Relaxed structures: AuAlO2

Films of AuAlO2 with (11-20) faces were cut to different thicknesses. Each has the bulk's composition, and bare surfaces. The in-plane lattice was held at the bulk's, and all atoms relaxed.

The (11-20) surface of AuAlO2 (P63/mmc), 4.4 Å film, relaxed in PBE (VASP):
24
Lattice="12.3248 0 0 0 5.0785 0 0 0 15.9321" pbc="T T F"
Au 9.244 1.062 6.414
Au 3.081 4.017 6.414
O 7.125 1.064 6.477
O 11.362 1.064 6.477
O 0.962 4.014 6.477
O 5.2 4.014 6.477
Al 0 2.539 6.681
Al 6.162 2.539 6.681
Al 0 0 7.966
Al 6.162 0 7.966
Au 3.081 1.529 7.966
O 0.991 1.583 7.966
O 5.171 1.583 7.966
O 7.154 3.496 7.966
Au 9.244 3.55 7.966
O 11.333 3.496 7.966
Al 0 2.539 9.251
Al 6.162 2.539 9.251
O 7.125 1.064 9.455
Au 9.244 1.062 9.518
O 11.362 1.064 9.455
O 0.962 4.014 9.455
Au 3.081 4.017 9.518
O 5.2 4.014 9.455

The (11-20) surface of AuAlO2 (P63/mmc), 5.9 Å film, relaxed in PBE (VASP):
32
Lattice="12.3248 0 0 0 5.0785 0 0 0 17.3981" pbc="T T F"
O 7.154 1.27 6.077
Au 9.244 1.27 6.099
O 11.333 1.27 6.077
O 0.991 3.809 6.077
Au 3.081 3.809 6.099
O 5.171 3.809 6.077
Al 0 0 6.856
Al 6.162 0 6.856
Al 0 2.539 6.855
Al 6.162 2.539 6.855
O 0.996 1.27 7.629
O 5.167 1.27 7.629
O 7.158 3.809 7.629
O 11.329 3.809 7.629
Au 3.081 1.27 7.723
Au 9.244 3.809 7.723
Au 9.244 1.27 9.675
Au 3.081 3.809 9.675
O 7.158 1.27 9.769
O 11.329 1.27 9.769
O 0.996 3.809 9.769
O 5.167 3.809 9.769
Al 0 0 10.543
Al 6.162 0 10.543
Al 0 2.539 10.542
Al 6.162 2.539 10.542
O 0.991 1.27 11.321
Au 3.081 1.27 11.299
O 5.171 1.27 11.321
O 7.154 3.809 11.321
Au 9.244 3.809 11.299
O 11.333 3.809 11.321

The (11-20) surface of AuAlO2 (P63/mmc), 7.3 Å film, relaxed in PBE (VASP):
40
Lattice="12.3248 0 0 0 5.0785 0 0 0 18.8641" pbc="T T F"
Au 9.244 1.024 6.404
Au 3.081 4.055 6.404
O 7.115 1.052 6.471
O 11.372 1.052 6.471
O 0.953 4.026 6.471
O 5.209 4.026 6.471
Al 0 2.539 6.736
Al 6.162 2.539 6.736
Al 0 0 7.862
Al 6.162 0 7.862
Au 3.081 1.6 7.922
Au 9.244 3.479 7.922
O 0.979 1.625 7.986
O 5.184 1.625 7.986
O 7.141 3.454 7.986
O 11.346 3.454 7.986
O 7.108 0.881 9.432
Au 9.244 0.914 9.432
O 11.379 0.881 9.432
Al 0 2.539 9.432
Al 6.162 2.539 9.432
O 0.945 4.198 9.432
Au 3.081 4.165 9.432
O 5.217 4.198 9.432
O 0.979 1.625 10.878
Au 3.081 1.6 10.942
O 5.184 1.625 10.878
O 7.141 3.454 10.878
Au 9.244 3.479 10.942
O 11.346 3.454 10.878
Al 0 0 11.003
Al 6.162 0 11.003
Al 0 2.539 12.128
Al 6.162 2.539 12.128
O 7.115 1.052 12.393
O 11.372 1.052 12.393
O 0.953 4.026 12.393
O 5.209 4.026 12.393
Au 9.244 1.024 12.46
Au 3.081 4.055 12.46
